Relaxed structures: V4CP2N

In V4CP2N, one N atom in 4 was replaced by O or S. All runs used one cell of 32 atoms, in which the atoms and the lattice relaxed.

V4CP2N (P-3m1), relaxed in PBEsol:
{"group": "P-3m1", "cell": {"a": 3.017, "c": 10.878}, "sites": [["C", "1a", 0, 0, 0], ["N", "1b", 0, 0, 0.5], ["P", "2d", "1/3", "2/3", 0.7489], ["V", "2d", "1/3", "2/3", 0.0979], ["V", "2d", "1/3", "2/3", 0.406]]}

V4CP2N (P-3m1), relaxed in HSE06:
{"group": "P-3m1", "cell": {"a": 3.041, "c": 10.678}, "sites": [["C", "1a", 0, 0, 0], ["N", "1b", 0, 0, 0.5], ["P", "2d", "1/3", "2/3", 0.2512], ["V", "2d", "1/3", "2/3", 0.5933], ["V", "2d", "1/3", "2/3", 0.9018]]}

O substituting for N in V4CP2N (P-3m1), 1 in 4, relaxed in r2SCAN:
{"group": "P-3m1", "cell": {"a": 6.087, "c": 10.976}, "sites": [["C", "1a", 0, 0, 0], ["C", "3e", 0, 0.5, 0], ["N", "3f", 0, 0.5, 0.5], ["O", "1b", 0, 0, 0.5], ["P", "2d", "1/3", "2/3", 0.2446], ["P", "6i", 0.1655, 0.3311, 0.7493], ["V", "2d", "1/3", "2/3", 0.5978], ["V", "2d", "1/3", "2/3", 0.9023], ["V", "6i", 0.1655, 0.331, 0.0973], ["V", "6i", 0.1828, 0.3656, 0.3941]]}

O substituting for N in V4CP2N (P-3m1), 1 in 4, relaxed in PBEsol:
{"group": "P-3m1", "cell": {"a": 6.011, "c": 10.991}, "sites": [["C", "1a", 0, 0, 0], ["C", "3e", 0, 0.5, 0], ["N", "3f", 0, 0.5, 0.5], ["O", "1b", 0, 0, 0.5], ["P", "2d", "1/3", "2/3", 0.2467], ["P", "6i", 0.1658, 0.3315, 0.7494], ["V", "2d", "1/3", "2/3", 0.5959], ["V", "2d", "1/3", "2/3", 0.9028], ["V", "6i", 0.1658, 0.3315, 0.0972], ["V", "6i", 0.1794, 0.3587, 0.3974]]}

O substituting for N in V4CP2N (P-3m1), 1 in 4, relaxed in HSE06:
{"group": "P-3m1", "cell": {"a": 6.023, "c": 10.953}, "sites": [["C", "1a", 0, 0, 0], ["C", "3e", 0, 0.5, 0], ["N", "3f", 0, 0.5, 0.5], ["O", "1b", 0, 0, 0.5], ["P", "2d", "1/3", "2/3", 0.2402], ["P", "6i", 0.1651, 0.3302, 0.75], ["V", "2d", "1/3", "2/3", 0.601], ["V", "2d", "1/3", "2/3", 0.9032], ["V", "6i", 0.1636, 0.3273, 0.0971], ["V", "6i", 0.1876, 0.3753, 0.3919]]}

S substituting for N in V4CP2N (P-3m1), 1 in 4, relaxed in r2SCAN:
{"group": "P-3m1", "cell": {"a": 6.173, "c": 10.994}, "sites": [["C", "1a", 0, 0, 0], ["C", "3e", 0, 0.5, 0], ["N", "3f", 0, 0.5, 0.5], ["P", "2d", "1/3", "2/3", 0.2349], ["P", "6i", 0.1672, 0.3344, 0.751], ["S", "1b", 0, 0, 0.5], ["V", "2d", "1/3", "2/3", 0.6012], ["V", "2d", "1/3", "2/3", 0.905], ["V", "6i", 0.163, 0.3261, 0.0967], ["V", "6i", 0.1931, 0.3863, 0.3889]]}

S substituting for N in V4CP2N (P-3m1), 1 in 4, relaxed in PBEsol:
{"group": "P-3m1", "cell": {"a": 6.105, "c": 10.963}, "sites": [["C", "1a", 0, 0, 0], ["C", "3e", 0, 0.5, 0], ["N", "3f", 0, 0.5, 0.5], ["P", "2d", "1/3", "2/3", 0.2372], ["P", "6i", 0.1674, 0.3348, 0.7508], ["S", "1b", 0, 0, 0.5], ["V", "2d", "1/3", "2/3", 0.5981], ["V", "2d", "1/3", "2/3", 0.905], ["V", "6i", 0.1638, 0.3276, 0.0966], ["V", "6i", 0.1898, 0.3796, 0.3922]]}

S substituting for N in V4CP2N (P-3m1), 1 in 4, relaxed in HSE06:
{"group": "P-3m1", "cell": {"a": 6.11, "c": 10.959}, "sites": [["C", "1a", 0, 0, 0], ["C", "3e", 0, 0.5, 0], ["N", "3f", 0, 0.5, 0.5], ["P", "2d", "1/3", "2/3", 0.2322], ["P", "6i", 0.1667, 0.3334, 0.7516], ["S", "1b", 0, 0, 0.5], ["V", "2d", "1/3", "2/3", 0.6038], ["V", "2d", "1/3", "2/3", 0.9057], ["V", "6i", 0.1617, 0.3233, 0.0964], ["V", "6i", 0.1956, 0.3911, 0.3875]]}
